Trigonal Sr2CaB6O12 from first principles

Sr2CaB6O12 was derived from Ba2CaB6O12 (R-3) by replacing Ba by Sr.

How was it computed?
VASP relaxed the cell in HSE06, with PBE PAW potentials (B, O, Ca_sv, Sr_sv), a 520 eV cutoff, Gaussian smearing of 0.02 eV, 25% exact exchange screened at 0.2 1/Å, and energies, forces and stresses corrected to twice the k-points along each axis by r2SCAN's change. A copy was also relaxed with r2SCAN (VASP) and the machine-learned potential MACE-MPA-0.

Computing times, on virtual CPUs of a shared Intel Xeon server
Method | k-points | One run
HSE06 (VASP) | 2×2×2 | 6.6 min on 4 CPUs
r2SCAN (VASP) | 4×4×4 | 3.1 min on 2 CPUs
r2SCANh (VASP) | 2×2×2 | 2 min on 6 CPUs
MACE-MPA-0 | n/a | under 1 s on 1 CPU
One run is the wall time to compute the 21-atom cell from scratch, at fixed geometry with those k-points, plus any analysis of its bands, orbitals and charges, which differs between methods. Semilocal runs correct the energies, forces and stresses of HSE06 (VASP) for a coarse k-mesh, and a single run's time leaves them out.

Optical values are for the mean permittivity over polarisations, from direct transitions, broadened by 0.1 eV or more, and lack excitons, local fields and phonons. They have a k-mesh of their own (6×6×6), which can leave them a few per cent off. For HSE06 they come from its own bands, often on a coarser mesh. The onset of absorption is not the band gap. In tests on known crystals, it was typically 23% too low in PBEsol and 8% too low in r2SCAN, but 9% too high with the hybrid HSE06. In tests on transparent crystals, the index at 589 nm was typically 11% too high in PBEsol and 6% too high in r2SCAN, and 3 or 4% off with the hybrid HSE06. The HSE06 k-mesh is coarse, which can put its gap about 0.1 eV off.

What does the calculation predict?
Band gap (eV): HSE06 gives 6.82, r2SCAN gives 5.73
Formation energy (eV/atom): HSE06 gives −2.831, r2SCAN gives −2.929, MACE-MPA-0 gives −2.869
Volume per atom (Å³): HSE06 gives 11.92, r2SCAN gives 11.69, MACE-MPA-0 gives 12.16
Onset of strong absorption (10 per μm), in eV: HSE06 gives 8.61, r2SCAN gives 7.44
Reflectance at 589 nm (%): HSE06 gives 5.2, r2SCAN gives 6.2
Refractive index at 589 nm: HSE06 gives 1.59, r2SCAN gives 1.66

In HSE06 the gap is indirect; the conduction edge is mainly O s.

What is known of its stability?
At 0 K, MACE-MPA-0 finds no imaginary vibration at the zone centre.

Where are the atoms?
Trigonal, R-3 (No. 148, hexagonal axes), with a = 6.984 Å, c = 17.782 Å
B 18f (0.2201, 0.1798, 0.4182)
O 18f (0.2618, 0.2440, 0.0897), 18f (0.0389, 0.2134, 0.4165)
Ca 3a (0, 0, 0)
Sr 6c (0, 0, 0.1986)

Ca has 6 O at 2.38 Å; B has 3 O at 1.32 to 1.40 Å.